Relaxed structures: Zr5In

In Zr5In, every Zr atom was replaced by Sc, Nb or Hf. Each began in the structure of Zr5In, and the atoms and the lattice relaxed within its symmetry.

Zr5In (P-62m), relaxed in PBEsol (our DFT code):
{"group": "P-62m", "cell": {"a": 5.456, "c": 5.147}, "sites": [["In", "1a", 0, 0, 0], ["Zr", "2c", "1/3", "2/3", 0], ["Zr", "3g", 0, 0.3248, 0.5]]}

Zr5In (P-62m), relaxed in optB86b-vdW (VASP):
{"group": "P-62m", "cell": {"a": 5.489, "c": 5.173}, "sites": [["In", "1a", 0, 0, 0], ["Zr", "2c", "1/3", "2/3", 0], ["Zr", "3g", 0, 0.3253, 0.5]]}

Zr5In (P-62m), relaxed in mBEEF (VASP):
{"group": "P-62m", "cell": {"a": 5.511, "c": 5.173}, "sites": [["In", "1a", 0, 0, 0], ["Zr", "2c", "1/3", "2/3", 0], ["Zr", "3g", 0, 0.324, 0.5]]}

Sc5In (P-62m), relaxed in optB86b-vdW (VASP):
{"group": "P-62m", "cell": {"a": 5.606, "c": 5.108}, "sites": [["In", "1a", 0, 0, 0], ["Sc", "2c", "1/3", "2/3", 0], ["Sc", "3g", 0, 0.3212, 0.5]]}

Sc5In (P-62m), relaxed in r2SCAN (our DFT code):
{"group": "P-62m", "cell": {"a": 5.668, "c": 5.164}, "sites": [["In", "1a", 0, 0, 0], ["Sc", "2c", "1/3", "2/3", 0], ["Sc", "3g", 0, 0.3189, 0.5]]}

Sc5In (P-62m), relaxed in HSE06 (our DFT code):
{"group": "P-62m", "cell": {"a": 5.687, "c": 5.173}, "sites": [["In", "1a", 0, 0, 0], ["Sc", "2c", "1/3", "2/3", 0], ["Sc", "3g", 0, 0.3201, 0.5]]}

Nb5In (P-62m), unstable to distortion according to a learned potential, relaxed in optB86b-vdW (VASP):
{"group": "P-62m", "cell": {"a": 5.107, "c": 4.929}, "sites": [["In", "1a", 0, 0, 0], ["Nb", "2c", "1/3", "2/3", 0], ["Nb", "3g", 0, 0.3397, 0.5]]}

Nb5In (P-62m), unstable to distortion according to a learned potential, relaxed in r2SCAN (our DFT code):
{"group": "P-62m", "cell": {"a": 5.124, "c": 4.969}, "sites": [["In", "1a", 0, 0, 0], ["Nb", "2c", "1/3", "2/3", 0], ["Nb", "3g", 0, 0.34, 0.5]]}

Nb5In (P-62m), unstable to distortion according to a learned potential, relaxed in HSE06 (our DFT code):
{"group": "P-62m", "cell": {"a": 5.104, "c": 4.963}, "sites": [["In", "1a", 0, 0, 0], ["Nb", "2c", "1/3", "2/3", 0], ["Nb", "3g", 0, 0.3425, 0.5]]}

Hf5In (P-62m), relaxed in optB86b-vdW (VASP):
{"group": "P-62m", "cell": {"a": 5.442, "c": 5.07}, "sites": [["Hf", "2c", "1/3", "2/3", 0], ["Hf", "3g", 0, 0.3288, 0.5], ["In", "1a", 0, 0, 0]]}

Hf5In (P-62m), relaxed in mBEEF (VASP):
{"group": "P-62m", "cell": {"a": 5.405, "c": 5.04}, "sites": [["Hf", "2c", "1/3", "2/3", 0], ["Hf", "3g", 0, 0.3287, 0.5], ["In", "1a", 0, 0, 0]]}

Nb5In (P-62m), held on the lattice of Zr5In, relaxed in PBEsol (our DFT code):
{"group": "P-62m", "cell": {"a": 5.456, "c": 5.147}, "sites": [["In", "1a", 0, 0, 0], ["Nb", "2c", "1/3", "2/3", 0], ["Nb", "3g", 0, 0.3523, 0.5]]}

Nb5In (P-62m), held on the lattice of Zr5In, relaxed in optB86b-vdW (VASP):
{"group": "P-62m", "cell": {"a": 5.489, "c": 5.173}, "sites": [["In", "1a", 0, 0, 0], ["Nb", "2c", "1/3", "2/3", 0], ["Nb", "3g", 0, 0.3534, 0.5]]}

Nb5In (P-62m), held on the lattice of Zr5In, relaxed in r2SCAN (our DFT code):
{"group": "P-62m", "cell": {"a": 5.547, "c": 5.184}, "sites": [["In", "1a", 0, 0, 0], ["Nb", "2c", "1/3", "2/3", 0], ["Nb", "3g", 0, 0.3571, 0.5]]}

Nb5In (P-62m), held on the lattice of Zr5In, relaxed in HSE06 (our DFT code):
{"group": "P-62m", "cell": {"a": 5.552, "c": 5.167}, "sites": [["In", "1a", 0, 0, 0], ["Nb", "2c", "1/3", "2/3", 0], ["Nb", "3g", 0, 0.3622, 0.5]]}
